Relaxed structures: LiNbO3

In LiNbO3 at 16 GPa, every O atom was replaced by S or Se. Each began in the structure of LiNbO3, and the atoms and the lattice relaxed at 16 GPa within its symmetry.

LiNbS3 (R-3c), at 16 GPa, relaxed in PBEsol (VASP):
{"group": "R-3c", "cell": {"a": 6.194, "c": 14.755}, "sites": [["Li", "6a", 0, 0, 0.25], ["Nb", "6b", 0, 0, 0], ["S", "18e", 0, 0.3597, 0.25]]}

LiNbS3 (R-3c), at 16 GPa, relaxed in PBE (CP2K):
{"group": "R-3c", "cell": {"a": 6.237, "c": 15.065}, "sites": [["Li", "6a", 0, 0, 0.25], ["Nb", "6b", 0, 0, 0], ["S", "18e", 0, 0.3588, 0.25]]}

LiNbSe3 (R-3c), at 16 GPa, relaxed in PBEsol (VASP):
{"group": "R-3c", "cell": {"a": 6.517, "c": 15.023}, "sites": [["Li", "6a", 0, 0, 0.25], ["Nb", "6b", 0, 0, 0], ["Se", "18e", 0, 0.3557, 0.25]]}

LiNbSe3 (R-3c), at 16 GPa, relaxed in PBE (CP2K):
{"group": "R-3c", "cell": {"a": 6.577, "c": 15.337}, "sites": [["Li", "6a", 0, 0, 0.25], ["Nb", "6b", 0, 0, 0], ["Se", "18e", 0, 0.3542, 0.25]]}
